Relaxed structures: Al3PAs2

In strained Al3PAs2, one P atom in 4 was replaced by Ge or Te. All runs used one cell of 24 atoms, in which the atoms and the lattice normal to the strained plane relaxed.

Ge substituting for P in Al3PAs2 (P3m1), under +1.2% of biaxial strain in the (0001) plane ({111} on the underlying cubic axes), 1 in 4, spin-polarized, relaxed in PBEsol (VASP):
{"group": "P3m1", "cell": {"a": 8.029, "c": 9.72}, "sites": [["Al", "1a", 0, 0, 0.0004], ["Al", "1b", "1/3", "2/3", 0.3281], ["Al", "1c", "2/3", "1/3", 0.6748], ["Al", "3d", 0.1698, 0.3395, 0.6725], ["Al", "3d", 0.3345, 0.1672, 0.3359], ["Al", "3d", 0.5003, 0.0006, 0.993], ["As", "1b", "1/3", "2/3", 0.0759], ["As", "1c", "2/3", "1/3", 0.4222], ["As", "3d", 0.168, 0.3359, 0.4177], ["As", "3d", 0.3356, 0.1678, 0.0825], ["Ge", "1a", 0, 0, 0.7481], ["P", "3d", 0.5002, 0.0004, 0.7485]]}

Te substituting for P in Al3PAs2 (P3m1), under +1.2% of biaxial strain in the (0001) plane ({111} on the underlying cubic axes), 1 in 4, spin-polarized, relaxed in PBEsol (VASP):
{"group": "P3m1", "cell": {"a": 8.029, "c": 9.747}, "sites": [["Al", "1a", 0, 0, 0.0212], ["Al", "1b", "1/3", "2/3", 0.328], ["Al", "1c", "2/3", "1/3", 0.6755], ["Al", "3d", 0.0003, 0.5001, 0.9946], ["Al", "3d", 0.187, 0.3741, 0.6629], ["Al", "3d", 0.3361, 0.1681, 0.3362], ["As", "1b", "1/3", "2/3", 0.0762], ["As", "1c", "2/3", "1/3", 0.4238], ["As", "3d", 0.1678, 0.3356, 0.4142], ["As", "3d", 0.339, 0.1695, 0.0837], ["P", "3d", 0.5021, 0.0041, 0.7512], ["Te", "1a", 0, 0, 0.7466]]}
